TiZrPTe2 (C2/m)

The starting structure is that of Ti2Te2P (R-3m), with 1/2 of the Ti replaced by Zr in one ordered arrangement.

The geometry is from PBE+D3(BJ) (VASP, 450 eV cutoff) under symmetry constraints.

Computing times, on virtual CPUs of a shared server
Method | k-points | One run
PBE+D3(BJ) (VASP) | 8×5×8 | 3.2 min on 4 CPUs
One run is the wall time to compute the 10-atom cell from scratch, at fixed geometry with those k-points, plus any analysis of its bands, orbitals and charges, which differs between methods.

The density of states is a broadened average over interpolated bands, and can be 20% or more from the value at the Fermi level itself. The formation energy's elemental references include orthorhombic P.

Formation energy (eV/atom): PBE+D3(BJ) gives −1.032
Volume per atom (Å³): PBE+D3(BJ) gives 22.36
Density of states at E_F (states/eV per atom): PBE+D3(BJ) gives 0.45

It has no band gap in PBE+D3(BJ), and the states at the Fermi level are mainly Ti d, Te p and Zr d.

The crystal is monoclinic (C2/m). Its primitive cell in POSCAR format:
TiZrPTe2
1.0
0 3.6911 0
-0.6719 0 6.3729
9.5135 -1.8455 -0.0606
P Ti Zr Te
2 2 2 4
Direct
0 0 0
0.5 0.5 0
0.9295 0.3101 0.859
0.0705 0.6899 0.141
0.5746 0.1918 0.1493
0.4254 0.8082 0.8507
0.3308 0.1238 0.6616
0.1727 0.4033 0.3454
0.8273 0.5967 0.6546
0.6692 0.8762 0.3384